Relaxed structures from a DFT study of In on Nb's site in Nb2O5 (C2/c)

They can include metastable forms and reference structures, such as a clean host or a free molecule. Learned potentials proposed many of the starting structures, and made any amorphous part.

A periodic cell (InNb19O50, charge -2), relaxed in r2SCAN:
70
Lattice="6.3972 -7.3394 0.0298 -7.8231 -2.4465 5.3619 -4.9713 -7.3394 -5.4214" pbc="T T T"
Nb -0.653 -13.529 -4.06
Nb -3.539 -11.093 -4.051
O -5.424 -7.018 -4.084
In -3.535 -6.165 -3.99
O -1.749 -15.046 -3.389
O -1.735 -10.154 -3.413
O 2.068 -11.854 -2.884
O -4.255 -9.502 -2.905
O -0.671 -12.518 -2.507
O -7.091 -10.047 -2.549
O -0.729 -7.599 -2.518
O -3.222 -11.864 -2.033
O 3.167 -9.397 -1.992
O -3.236 -6.975 -1.949
O -6.055 -12.609 -1.422
Nb -1.472 -11.035 -1.38
Nb -7.82 -8.505 -1.381
Nb -4.243 -8.534 -1.366
Nb -4.341 -13.537 -1.328
Nb 2.097 -10.939 -1.346
O 0.319 -10.224 -1.346
O -6.03 -7.797 -1.345
Nb -1.434 -6.051 -1.333
Nb 2.148 -6.064 -1.346
O 0.364 -5.345 -1.33
O -8.82 -11.897 -0.765
O -2.415 -14.3 -0.693
O -2.444 -9.425 -0.693
O 3.942 -6.971 -0.685
O -2.459 -4.521 -0.698
O -4.999 -14.96 -0.393
O -4.962 -10.064 -0.193
O 1.436 -7.65 -0.225
O -4.975 -5.159 -0.203
O 1.427 -2.749 -0.167
O -7.795 -9.497 0.147
O -7.792 -14.409 0.152
O -1.414 -11.939 0.2
O -1.41 -7.057 0.19
O -1.428 -2.178 0.171
O -10.281 -10.246 0.572
O -3.952 -12.602 0.679
O -3.944 -7.696 0.695
O 2.436 -5.268 0.675
O -3.943 -2.793 0.695
O -6.764 -11.77 1.282
Nb -4.994 -11.072 1.332
Nb -8.588 -11.029 1.31
Nb -2.139 -8.628 1.329
O -6.75 -6.88 1.329
Nb -8.547 -6.159 1.321
Nb -4.975 -6.146 1.332
O -0.373 -4.427 1.325
O -0.348 -9.328 1.369
Nb 1.43 -8.556 1.361
Nb -2.161 -3.707 1.351
O -3.163 -10.146 1.999
O -9.498 -7.669 2.015
O -3.156 -5.259 1.988
O 0.731 -6.999 2.422
O -5.692 -9.507 2.48
O -5.661 -4.639 2.52
O -8.521 -5.141 2.845
O -2.128 -7.611 2.852
O -4.645 -6.988 3.366
O -4.653 -2.082 3.369
Nb -2.85 -10.965 4.045
O -1.066 -10.235 4.038
Nb -2.822 -6.075 4.039
Nb -5.68 -3.608 4.064

A periodic cell (InNb19O50), relaxed in r2SCAN:
70
Lattice="6.3972 -7.3394 0.0298 -7.8231 -2.4465 5.3619 -4.9713 -7.3394 -5.4214" pbc="T T T"
Nb -0.715 -13.516 -4.068
Nb -3.525 -11.056 -4.073
O -5.525 -7.103 -4.108
In -3.647 -6.382 -4.074
O -1.788 -15.045 -3.371
O -1.718 -10.149 -3.405
O 2.86 -11.813 -2.924
O -4.25 -9.512 -2.903
O -0.779 -7.488 -2.63
O -0.633 -12.544 -2.505
O -7.108 -10.035 -2.539
O -3.163 -11.89 -2.015
O 3.164 -9.355 -1.954
O -3.258 -6.997 -1.975
Nb -1.486 -11.007 -1.453
O 0.438 -10.371 -1.515
O -6.078 -12.613 -1.423
Nb -4.272 -8.553 -1.352
Nb -7.827 -8.487 -1.388
Nb 2.097 -6.047 -1.354
O 0.297 -5.358 -1.382
Nb -4.375 -13.522 -1.259
O -6.037 -7.789 -1.346
Nb -1.481 -6.114 -1.281
Nb 2.21 -10.86 -1.151
O -8.829 -11.912 -0.778
O -2.401 -9.428 -0.717
O 3.903 -6.967 -0.693
O -2.444 -14.316 -0.627
O -2.433 -4.554 -0.588
O -5.03 -14.943 -0.332
O -4.955 -5.226 -0.278
O -4.955 -10.068 -0.19
O 1.402 -7.642 -0.22
O 1.415 -2.773 -0.206
O -7.773 -9.516 0.122
O -7.795 -14.414 0.167
O -1.356 -11.859 0.222
O -1.385 -7.088 0.229
O -1.446 -2.208 0.193
O -10.268 -10.29 0.521
O -3.928 -12.535 0.636
O -3.963 -2.81 0.642
O -3.936 -7.722 0.688
O 2.417 -5.269 0.668
O -6.751 -11.806 1.293
Nb -8.553 -11.022 1.252
O -6.807 -6.889 1.32
Nb -4.985 -6.173 1.293
Nb -8.49 -5.953 1.252
Nb -5.01 -11.039 1.364
O -0.348 -9.363 1.361
Nb -2.145 -8.664 1.354
Nb 1.372 -8.475 1.405
O -0.335 -4.458 1.387
Nb -2.101 -3.751 1.398
O -3.168 -10.156 2.027
O -3.182 -5.273 1.981
O -9.935 -7.371 2.192
O -5.675 -4.653 2.448
O -5.724 -9.494 2.467
O 0.687 -6.994 2.458
O -2.128 -7.636 2.865
O -8.519 -5.097 2.856
O -4.67 -6.996 3.352
O -4.661 -2.091 3.35
Nb -2.842 -6.11 4.03
Nb -5.664 -3.637 3.997
Nb -2.837 -10.93 4.108
O -1.041 -10.232 4.072

A periodic cell (InNb47O120, charge -2), relaxed in r2SCAN:
168
Lattice="-12.7944 0 -0.0595 -3.5454 7.3394 -10.813 -3.5454 -7.3394 -10.813" pbc="T T T"
O -7.572 0.343 -20.283
O -10.298 -0.369 -19.616
O -12.818 0.262 -19.121
O -15.652 -0.285 -18.767
O -11.763 -2.098 -18.261
O -18.161 0.349 -18.209
Nb -9.958 -1.176 -17.605
Nb -6.384 -1.195 -17.573
O -8.172 -0.468 -17.567
Nb -12.785 1.243 -17.582
Nb -16.352 1.274 -17.598
O -14.565 1.983 -17.567
O -17.374 -2.1 -16.959
O -10.971 0.36 -16.933
O -17.377 2.815 -16.949
O -7.099 -2.742 -16.415
O -13.479 -0.291 -16.4
O -7.098 2.164 -16.404
O -9.956 -2.183 -16.075
O -16.352 0.269 -16.067
O -9.946 2.716 -16.041
O -12.47 -2.841 -15.574
O -6.079 -0.38 -15.516
O -12.466 2.084 -15.543
O -8.873 -4.459 -14.901
Nb -10.659 -3.723 -14.902
Nb -7.095 -3.723 -14.877
O -15.285 -2.012 -14.928
Nb -17.063 -1.276 -14.916
Nb -13.49 -1.317 -14.87
O -8.878 0.45 -14.887
Nb -10.673 1.174 -14.881
Nb -7.096 1.171 -14.877
O -15.286 2.898 -14.898
Nb -17.071 3.629 -14.906
Nb -13.5 3.635 -14.89
O -11.686 -0.369 -14.255
O -5.298 -2.818 -14.213
O -5.289 2.076 -14.203
O -11.671 4.507 -14.239
O -14.166 -4.574 -13.842
O -7.823 -2.182 -13.723
O -14.223 0.263 -13.739
O -7.806 2.723 -13.715
O -14.177 5.149 -13.72
O -17.054 -5.166 -13.393
O -10.64 -2.752 -13.366
O -17.062 -0.289 -13.381
O -17.059 4.613 -13.37
O -10.647 2.147 -13.34
O -13.16 -2.089 -12.88
O -13.173 2.785 -12.856
O -6.786 -4.535 -12.84
O -6.796 0.352 -12.831
O -6.784 5.26 -12.824
O -16.018 -2.847 -12.261
Nb -11.385 -6.072 -12.196
Nb -7.818 -6.063 -12.179
O -9.597 -5.342 -12.21
Nb -14.297 -3.769 -12.173
Nb -4.976 -3.617 -12.161
Nb -11.451 -1.235 -12.201
Nb -7.854 -1.187 -12.19
O -9.624 -0.486 -12.222
Nb -4.989 1.249 -12.164
Nb -14.205 1.251 -12.212
O -15.997 1.974 -12.211
Nb -11.371 3.696 -12.186
Nb -7.802 3.712 -12.18
O -9.584 4.43 -12.187
Nb -14.197 6.184 -12.183
Nb -4.98 6.165 -12.153
O -12.378 5.225 -11.571
O -12.371 -4.53 -11.543
O -6.019 -2.093 -11.513
O -12.409 0.355 -11.534
O -6.005 2.799 -11.514
O -14.947 -5.185 -11.238
O -14.933 4.575 -11.076
O -8.54 -2.725 -11.016
O -14.924 -0.289 -11.041
O -8.528 2.154 -11.03
O -8.534 7.061 -11.027
O -11.347 -7.057 -10.666
O -4.972 -4.618 -10.634
O -11.367 -2.164 -10.645
O -4.98 0.268 -10.629
O -11.368 2.712 -10.645
O -4.979 5.152 -10.639
O -7.534 -5.251 -10.167
O -13.905 -2.827 -10.174
O -13.897 2.073 -10.161
O -13.834 6.863 -10.246
O -7.505 -0.372 -10.146
O -7.502 4.526 -10.14
Nb -5.659 -6.191 -9.48
O -10.311 -4.442 -9.486
Nb -12.104 -3.728 -9.492
Nb -8.525 -3.732 -9.489
O -3.915 -1.997 -9.471
Nb -14.914 -1.29 -9.516
Nb -5.705 -1.286 -9.478
O -10.306 0.44 -9.49
Nb -12.092 1.167 -9.499
Nb -8.524 1.171 -9.494
O -3.911 2.897 -9.459
Nb -14.915 3.624 -9.529
Nb -5.698 3.62 -9.471
O -10.316 5.353 -9.518
Nb -12.133 6.092 -9.502
Nb -8.543 6.074 -9.491
In -14.91 -6.185 -9.439
O -13.05 -5.241 -8.792
O -6.724 -2.818 -8.821
O -13.118 -0.371 -8.848
O -6.717 2.073 -8.827
O -13.11 4.507 -8.843
O -9.238 2.726 -8.35
O -2.91 -4.532 -8.301
O -9.244 -2.171 -8.319
O -2.846 0.27 -8.3
O -2.83 5.171 -8.306
O -12.085 -2.716 -7.964
O -12.088 2.148 -7.959
O -5.693 -5.17 -7.927
O -5.694 -0.289 -7.948
O -5.684 4.607 -7.94
O -14.605 -2.073 -7.469
O -8.211 0.357 -7.45
O -14.611 2.798 -7.468
O -8.232 -4.548 -7.44
Nb -6.395 -3.668 -6.784
Nb -2.845 -3.626 -6.765
Nb -12.798 -1.195 -6.797
Nb -9.22 -1.194 -6.784
O -11.015 -0.464 -6.786
Nb -6.406 1.25 -6.779
Nb -2.832 1.251 -6.766
O -4.62 1.979 -6.775
Nb -12.807 3.703 -6.81
Nb -9.234 3.698 -6.804
O -11.02 4.426 -6.804
O -4.637 -2.889 -6.735
O -7.435 -2.104 -6.126
O -13.825 0.356 -6.148
O -7.426 2.795 -6.143
O -9.942 2.129 -5.682
O -9.962 -2.728 -5.618
O -3.552 -0.285 -5.599
O -12.796 -2.169 -5.255
O -12.797 2.715 -5.274
O -6.392 0.264 -5.247
O -2.524 -2.8 -4.68
O -8.917 -0.364 -4.741
O -2.525 2.074 -4.715
O -5.337 -1.992 -4.061
Nb -7.135 -1.276 -4.078
Nb -3.559 -1.264 -4.057
O -11.731 0.45 -4.099
Nb -13.517 1.175 -4.105
Nb -9.954 1.206 -4.104
O -1.743 -0.362 -3.383
O -8.122 2.065 -3.447
O -4.266 0.279 -2.902
O -7.113 -0.292 -2.546
O -9.634 0.368 -2.067
O -12.442 -0.46 -1.417
O -2.473 0.36 -0.703

A periodic cell (InNb47O120), relaxed in r2SCAN:
168
Lattice="-12.7944 0 -0.0595 -3.5454 7.3394 -10.813 -3.5454 -7.3394 -10.813" pbc="T T T"
O -7.669 0.297 -20.276
O -10.344 -0.361 -19.607
O -12.841 0.27 -19.119
O -15.703 -0.14 -18.866
O -11.775 -2.087 -18.256
O -18.185 0.358 -18.217
Nb -9.975 -1.171 -17.594
Nb -6.405 -1.202 -17.556
O -8.185 -0.468 -17.554
Nb -12.819 1.243 -17.584
O -14.605 1.985 -17.599
Nb -16.383 1.235 -17.537
O -17.376 -2.075 -16.945
O -10.983 0.373 -16.932
O -17.325 2.821 -16.843
O -7.055 2.142 -16.482
O -7.107 -2.734 -16.401
O -13.494 -0.266 -16.392
O -9.968 -2.165 -16.056
O -9.927 2.747 -16.055
O -16.322 0.266 -16.018
O -12.481 -2.814 -15.561
O -12.446 2.097 -15.558
O -6.071 -0.36 -15.507
O -8.894 -4.449 -14.888
Nb -10.676 -3.696 -14.888
Nb -7.122 -3.717 -14.859
O -15.299 -2.008 -14.915
Nb -17.092 -1.294 -14.883
Nb -13.521 -1.306 -14.865
O -8.866 0.481 -14.908
Nb -10.659 1.193 -14.904
Nb -7.083 1.206 -14.904
O -15.232 2.892 -14.857
Nb -16.984 3.624 -14.873
Nb -13.445 3.661 -14.907
O -11.657 4.53 -14.252
O -5.318 -2.819 -14.191
O -11.682 -0.35 -14.239
O -5.285 2.112 -14.203
O -14.167 -4.579 -13.799
O -7.797 2.752 -13.755
O -14.177 5.17 -13.762
O -7.832 -2.167 -13.711
O -14.219 0.283 -13.73
O -17.069 -5.155 -13.367
O -17.076 -0.28 -13.368
O -10.639 2.168 -13.365
O -17.054 4.659 -13.37
O -10.649 -2.736 -13.341
O -13.156 -2.064 -12.877
O -13.155 2.813 -12.863
O -6.781 5.272 -12.85
O -6.808 -4.526 -12.823
O -6.806 0.375 -12.842
O -16.04 -2.833 -12.256
Nb -11.459 -1.147 -12.271
Nb -11.407 -6.045 -12.189
Nb -7.851 -6.04 -12.164
O -9.617 -5.31 -12.203
Nb -7.849 -1.159 -12.188
O -9.63 -0.457 -12.235
Nb -14.22 1.306 -12.224
Nb -5 1.263 -12.163
O -16.014 2.012 -12.232
Nb -11.353 3.709 -12.191
Nb -7.792 3.72 -12.201
O -9.571 4.449 -12.206
Nb -14.197 6.176 -12.218
Nb -14.323 -3.754 -12.136
Nb -4.995 -3.611 -12.134
Nb -4.979 6.194 -12.15
O -12.366 5.241 -11.574
O -12.392 -4.514 -11.473
O -6.039 -2.08 -11.509
O -12.415 0.387 -11.546
O -6.013 2.815 -11.518
O -14.971 -5.15 -11.164
O -8.53 2.168 -11.051
O -14.929 4.583 -11.091
O -8.572 -2.704 -11.004
O -14.952 -0.217 -11.04
O -8.553 7.072 -11.031
O -11.337 -7.051 -10.681
O -11.351 2.733 -10.652
O -4.983 -4.605 -10.602
O -11.339 -2.054 -10.615
O -4.993 0.287 -10.625
O -4.994 5.164 -10.648
O -13.819 6.856 -10.283
O -7.574 -5.237 -10.168
O -13.9 -2.72 -10.211
O -13.888 2.108 -10.167
O -7.51 4.537 -10.152
O -7.514 -0.353 -10.146
Nb -12.059 -3.485 -9.567
In -15.024 -6.368 -9.509
Nb -5.739 -6.178 -9.483
O -10.381 -4.418 -9.465
Nb -8.562 -3.701 -9.48
O -3.912 -1.972 -9.471
Nb -5.712 -1.266 -9.475
Nb -14.939 -1.201 -9.514
O -10.307 0.471 -9.487
Nb -12.09 1.205 -9.49
Nb -8.527 1.203 -9.503
O -3.91 2.921 -9.458
Nb -5.699 3.639 -9.473
Nb -14.918 3.65 -9.531
O -10.322 5.347 -9.501
Nb -12.116 6.088 -9.524
Nb -8.543 6.072 -9.499
O -6.741 -2.811 -8.838
O -13.118 -0.326 -8.831
O -6.718 2.09 -8.83
O -13.11 4.543 -8.833
O -13.487 -4.906 -8.612
O -14.89 -4.477 -8.384
O -9.253 -2.154 -8.314
O -2.856 0.322 -8.292
O -9.241 2.744 -8.348
O -2.835 5.2 -8.312
O -12.082 -2.639 -7.951
O -12.082 2.182 -7.951
O -5.681 -5.181 -7.931
O -5.697 -0.282 -7.939
O -5.698 4.626 -7.941
O -8.206 0.378 -7.453
O -14.61 2.832 -7.462
O -8.213 -4.542 -7.434
O -14.611 -1.992 -7.424
O -4.532 -3.016 -6.903
Nb -6.416 -3.666 -6.806
Nb -9.206 -1.162 -6.782
Nb -12.777 -1.124 -6.761
O -10.991 -0.421 -6.765
Nb -6.411 1.281 -6.784
Nb -2.837 1.304 -6.752
O -4.624 2.009 -6.766
Nb -12.804 3.73 -6.795
Nb -9.242 3.713 -6.802
O -11.024 4.463 -6.796
Nb -2.742 -3.506 -6.588
O -7.401 -2.087 -6.153
O -13.824 0.402 -6.136
O -7.435 2.813 -6.135
O -9.953 2.154 -5.668
O -9.938 -2.72 -5.641
O -3.545 -0.27 -5.601
O -6.389 0.291 -5.252
O -12.8 2.747 -5.254
O -12.794 -2.148 -5.243
O -2.522 -2.795 -4.748
O -8.904 -0.352 -4.744
O -2.538 2.091 -4.702
O -5.32 -1.979 -4.11
Nb -7.124 -1.233 -4.081
O -11.736 0.465 -4.091
Nb -13.515 1.21 -4.092
Nb -9.958 1.226 -4.096
Nb -3.583 -1.179 -4.023
O -1.745 -0.34 -3.385
O -8.131 2.084 -3.436
O -4.304 0.311 -2.922
O -7.095 -0.268 -2.547
O -9.623 0.375 -2.067
O -12.434 -0.434 -1.388
O -2.507 0.376 -0.72

A periodic cell (InNb19O50), relaxed in r2SCAN:
70
Lattice="6.3972 -7.3394 0.0298 -7.8231 -2.4465 5.3619 -4.9713 -7.3394 -5.4214" pbc="T T T"
Nb -3.559 -10.971 -4.171
Nb -0.734 -13.486 -4.052
O -5.476 -6.954 -4.102
In -3.694 -6.042 -3.75
O -1.796 -14.98 -3.357
O -1.755 -10.098 -3.43
O 1.977 -11.678 -2.921
O -4.265 -9.448 -2.942
O -0.72 -12.43 -2.516
O -7.021 -10.04 -2.532
O -0.735 -7.579 -2.515
O -3.258 -11.779 -2.121
O 3.179 -9.368 -1.98
O -3.276 -6.958 -1.885
Nb -4.139 -13.242 -1.408
Nb -1.37 -10.916 -1.368
Nb -7.868 -8.532 -1.408
Nb -4.282 -8.539 -1.361
Nb 2.137 -6.049 -1.363
O -5.997 -12.788 -1.293
Nb 2.146 -10.901 -1.294
O 0.355 -10.128 -1.251
O -6.094 -7.814 -1.339
Nb -1.416 -6.038 -1.326
O 0.353 -5.305 -1.345
O -2.554 -14.332 -0.682
O -8.833 -11.859 -0.738
O -2.477 -9.408 -0.719
O 3.916 -6.942 -0.679
O -2.466 -4.498 -0.704
O 1.38 -2.73 -0.315
O -4.973 -10.107 -0.216
O 1.414 -7.545 -0.162
O -4.98 -5.141 -0.228
O -10.532 -9.085 -0.122
O -1.522 -11.947 0.13
O -7.895 -9.526 0.144
O -7.803 -14.386 0.157
O -1.423 -7.033 0.209
O -1.389 -2.157 0.179
O -4.039 -12.702 0.652
O -10.434 -10.352 0.684
O -3.976 -7.682 0.7
O 2.42 -5.187 0.666
O -3.908 -2.734 0.652
O -6.72 -11.79 1.344
Nb -8.462 -11.05 1.336
Nb -4.935 -11.047 1.35
O -0.381 -9.31 1.332
Nb -2.169 -8.569 1.335
O -6.761 -6.861 1.309
Nb -8.554 -6.172 1.336
Nb -4.986 -6.099 1.335
O -0.354 -4.418 1.345
Nb 1.394 -8.574 1.359
Nb -2.137 -3.68 1.354
O -3.184 -10.14 1.971
O -3.15 -5.221 1.995
O -9.563 -7.649 2.054
O -5.718 -9.506 2.471
O -5.689 -4.578 2.472
O 0.667 -7.13 2.654
O -8.56 -5.118 2.816
O -2.144 -7.613 2.883
O -4.52 -2.182 3.158
O -4.653 -6.959 3.361
O -1.095 -10.226 3.937
Nb -2.861 -6.062 4.048
Nb -5.693 -3.542 4.016
Nb -2.862 -10.934 4.06

A periodic cell (InNb19O50), relaxed in r2SCAN:
70
Lattice="6.3972 -7.3394 0.0298 -7.8231 -2.4465 5.3619 -4.9713 -7.3394 -5.4214" pbc="T T T"
Nb -3.525 -11.03 -4.155
Nb -0.673 -13.54 -4.071
O -5.46 -7.053 -4.096
In -3.474 -6.469 -3.951
O -1.795 -15.02 -3.362
O -1.725 -10.189 -3.434
O 2.145 -11.612 -3.034
O -4.224 -9.477 -2.956
O -7.106 -10.056 -2.56
O -0.764 -7.625 -2.574
O -0.655 -12.486 -2.536
O -3.237 -11.855 -2.091
O 3.217 -9.369 -1.971
O -3.267 -6.98 -1.917
Nb -1.327 -10.975 -1.387
Nb -4.258 -8.581 -1.363
Nb -7.822 -8.543 -1.387
O -6.049 -7.816 -1.367
Nb -1.406 -6.085 -1.36
Nb 2.155 -6.05 -1.355
O 0.362 -5.342 -1.362
Nb -4.159 -13.29 -1.348
O -6.004 -12.796 -1.29
Nb 2.206 -10.913 -1.3
O 0.401 -10.189 -1.305
O -8.803 -11.903 -0.821
O -2.435 -9.463 -0.727
O 3.917 -6.989 -0.684
O -2.425 -4.518 -0.717
O -2.63 -14.438 -0.616
O -4.931 -5.199 -0.316
O 1.414 -2.79 -0.307
O -4.967 -10.096 -0.216
O 1.389 -7.591 -0.164
O -7.955 -14.439 0.074
O -1.411 -12.021 0.102
O -7.767 -9.534 0.13
O -1.4 -7.078 0.17
O -1.397 -2.183 0.167
O -10.239 -10.325 0.477
O -3.942 -2.781 0.61
O -3.877 -12.54 0.675
O -3.939 -7.73 0.665
O 2.39 -5.27 0.681
O -5.624 -14.392 0.949
Nb -4.972 -6.167 1.246
O -6.726 -11.794 1.288
Nb -8.53 -11.087 1.266
Nb -2.125 -8.633 1.309
O -6.751 -6.893 1.257
Nb -2.123 -3.718 1.329
Nb -4.966 -11.042 1.361
O -0.343 -9.356 1.354
Nb 1.42 -8.555 1.369
Nb -8.546 -6.177 1.356
O -0.349 -4.431 1.366
O -3.14 -5.268 1.937
O -3.15 -10.141 2.005
O -9.527 -7.689 2.023
O -5.657 -4.64 2.39
O -5.714 -9.527 2.491
O 0.664 -7.119 2.656
O -2.108 -7.636 2.842
O -8.485 -5.127 2.85
O -4.666 -6.999 3.291
O -4.631 -2.122 3.331
Nb -2.847 -6.11 3.98
Nb -5.658 -3.654 3.951
Nb -2.802 -10.934 4.06
O -1.013 -10.185 4.058

A periodic cell (InNb19O50), relaxed in HSE06:
70
Lattice="6.3972 -7.3394 0.0298 -7.8231 -2.4465 5.3619 -4.9713 -7.3394 -5.4214" pbc="T T T"
Nb -0.756 -13.514 -4.085
Nb -3.513 -11.049 -4.053
O -5.547 -6.984 -4.103
In -3.632 -6.393 -4.042
O -1.792 -15.03 -3.365
O -1.704 -10.113 -3.396
O 2.895 -11.854 -2.884
O -4.22 -9.52 -2.834
O -0.81 -7.477 -2.691
O -0.692 -12.516 -2.584
O -7.148 -10.027 -2.619
O -3.145 -11.876 -2.017
O 3.166 -9.391 -1.967
O -3.255 -7.036 -1.958
Nb -1.514 -11.015 -1.474
O 0.472 -10.47 -1.498
O -6.085 -12.719 -1.403
Nb -7.836 -8.501 -1.406
O -6.04 -7.891 -1.363
O 0.305 -5.457 -1.378
Nb -4.26 -8.562 -1.331
Nb -1.485 -6.116 -1.302
Nb 2.113 -6.06 -1.342
Nb -4.372 -13.552 -1.23
Nb 2.225 -10.857 -1.142
O -8.825 -11.936 -0.765
O -2.401 -9.46 -0.711
O 3.905 -7.002 -0.687
O -2.422 -14.346 -0.626
O -2.418 -4.577 -0.582
O -4.971 -14.929 -0.295
O -4.918 -5.214 -0.197
O -4.931 -10.046 -0.123
O 1.428 -7.613 -0.134
O 1.449 -2.756 -0.125
O -7.815 -9.533 0.049
O -7.844 -14.432 0.091
O -1.468 -2.205 0.122
O -1.389 -11.877 0.157
O -1.431 -7.095 0.159
O -10.254 -10.283 0.508
O -3.937 -12.517 0.628
O -3.967 -2.792 0.605
O -3.946 -7.696 0.686
O 2.4 -5.234 0.663
Nb -8.568 -11.013 1.243
Nb -8.488 -5.933 1.218
O -6.743 -11.691 1.299
Nb -2.165 -8.644 1.343
O -6.793 -6.781 1.317
Nb -4.961 -6.158 1.316
Nb -4.993 -11.031 1.37
O -0.363 -9.259 1.363
Nb 1.376 -8.467 1.43
O -0.338 -4.361 1.395
Nb -2.11 -3.741 1.367
O -3.161 -10.121 2.028
O -3.169 -5.242 1.989
O -9.938 -7.357 2.215
O -5.685 -9.517 2.539
O 0.725 -7.022 2.526
O -5.637 -4.669 2.523
O -2.164 -7.62 2.807
O -8.546 -5.076 2.773
O -4.675 -2.123 3.343
O -4.683 -7.028 3.352
Nb -2.865 -6.112 4.018
Nb -5.648 -3.646 4.012
Nb -2.852 -10.939 4.079
O -1.044 -10.334 4.076

A periodic cell (InNb19O50, charge -2), relaxed in HSE06:
70
Lattice="6.3972 -7.3394 0.0298 -7.8231 -2.4465 5.3619 -4.9713 -7.3394 -5.4214" pbc="T T T"
Nb -0.692 -13.519 -4.072
O -5.462 -6.911 -4.08
Nb -3.532 -11.08 -4.036
In -3.517 -6.17 -3.973
O -1.749 -15.032 -3.384
O -1.731 -10.124 -3.411
O 2.106 -11.873 -2.795
O -4.224 -9.511 -2.833
O -0.721 -12.495 -2.576
O -7.127 -10.041 -2.617
O -0.762 -7.59 -2.591
O -3.215 -11.871 -2.043
O 3.162 -9.421 -1.996
O -3.235 -7.012 -1.947
O -6.069 -12.71 -1.421
Nb -1.49 -11.036 -1.398
Nb -7.828 -8.517 -1.396
O -6.03 -7.899 -1.353
Nb -1.443 -6.065 -1.35
Nb -4.328 -13.542 -1.313
Nb 2.107 -10.938 -1.319
O 0.323 -10.323 -1.341
Nb -4.231 -8.542 -1.343
Nb 2.159 -6.076 -1.331
O 0.363 -5.451 -1.334
O -8.812 -11.928 -0.759
O -2.396 -14.332 -0.689
O -2.444 -9.446 -0.686
O 3.942 -7.002 -0.682
O -2.447 -4.553 -0.696
O -4.944 -14.919 -0.354
O -4.927 -10.049 -0.123
O 1.466 -7.632 -0.148
O -4.941 -5.141 -0.132
O 1.46 -2.736 -0.099
O -7.835 -14.425 0.08
O -1.451 -11.949 0.127
O -7.823 -9.517 0.075
O -1.445 -7.068 0.122
O -1.465 -2.186 0.101
O -10.256 -10.249 0.552
O -3.954 -12.573 0.678
O -3.95 -7.664 0.693
O 2.411 -5.233 0.665
O -3.944 -2.767 0.697
O -6.75 -11.672 1.291
Nb -4.979 -11.062 1.347
Nb -8.594 -11.033 1.291
Nb -2.152 -8.613 1.317
O -6.745 -6.774 1.327
Nb -8.553 -6.143 1.304
Nb -4.961 -6.135 1.349
O -0.373 -4.325 1.33
Nb -2.172 -3.699 1.332
O -0.355 -9.225 1.365
Nb 1.441 -8.552 1.381
O -3.152 -10.113 2.004
O -9.465 -7.632 2.018
O -3.152 -5.228 1.99
O -5.656 -9.522 2.55
O 0.766 -7.028 2.493
O -5.625 -4.656 2.584
O -2.164 -7.598 2.789
O -8.556 -5.122 2.777
O -4.658 -7.019 3.36
O -4.659 -2.116 3.369
Nb -2.866 -10.972 4.024
O -1.063 -10.343 4.045
Nb -2.842 -6.084 4.021
Nb -5.664 -3.624 4.073

A periodic cell (InNb19O50, charge -1, net moment 1 μB), relaxed in HSE06:
70
Lattice="6.3972 -7.3394 0.0298 -7.8231 -2.4465 5.3619 -4.9713 -7.3394 -5.4214" pbc="T T T"
Nb -0.706 -13.522 -4.059
Nb -3.519 -11.032 -4.081
O -5.472 -6.902 -4.062
In -3.516 -6.214 -3.91
O -1.762 -15.028 -3.374
O -1.734 -10.12 -3.407
O 2.105 -11.872 -2.806
O -4.219 -9.498 -2.838
O -0.749 -12.477 -2.568
O -7.14 -10.047 -2.597
O -0.765 -7.59 -2.59
O -3.237 -11.847 -2.044
O 3.173 -9.427 -1.994
O -3.235 -7.02 -1.913
Nb -4.215 -13.377 -1.421
O -6.023 -12.814 -1.357
Nb -1.405 -10.982 -1.388
Nb -7.825 -8.533 -1.406
O -6.046 -7.893 -1.353
Nb 2.158 -10.958 -1.32
O 0.362 -10.296 -1.313
Nb -4.236 -8.554 -1.329
Nb -1.424 -6.073 -1.34
Nb 2.161 -6.081 -1.326
O 0.37 -5.443 -1.327
O -8.808 -11.93 -0.763
O -2.531 -14.376 -0.692
O -2.44 -9.45 -0.691
O 3.94 -6.999 -0.667
O -2.438 -4.549 -0.687
O -4.96 -14.988 -0.377
O -4.932 -10.06 -0.127
O 1.466 -7.619 -0.136
O -4.931 -5.146 -0.14
O 1.447 -2.727 -0.147
O -7.83 -14.432 0.094
O -1.466 -11.972 0.089
O -7.827 -9.512 0.073
O -1.44 -7.068 0.134
O -1.461 -2.185 0.108
O -10.259 -10.244 0.54
O -3.962 -12.577 0.672
O -3.952 -7.671 0.7
O 2.411 -5.21 0.674
O -3.94 -2.766 0.701
O -6.755 -11.668 1.294
Nb -8.591 -11.024 1.284
Nb -2.159 -8.61 1.33
O -6.758 -6.766 1.302
Nb -8.575 -6.141 1.314
Nb -4.969 -6.136 1.344
Nb -2.158 -3.707 1.339
Nb -4.98 -11.066 1.352
O -0.354 -9.223 1.364
Nb 1.443 -8.581 1.367
O -0.359 -4.317 1.362
O -3.155 -10.115 2.004
O -9.477 -7.638 2.028
O -3.133 -5.23 1.99
O 0.761 -6.999 2.499
O -5.656 -9.525 2.556
O -5.618 -4.648 2.566
O -2.164 -7.608 2.805
O -8.556 -5.124 2.779
O -4.65 -7.013 3.367
O -4.673 -2.103 3.353
Nb -2.866 -10.966 4.033
O -1.065 -10.339 4.035
Nb -2.864 -6.109 4.033
Nb -5.667 -3.607 4.047
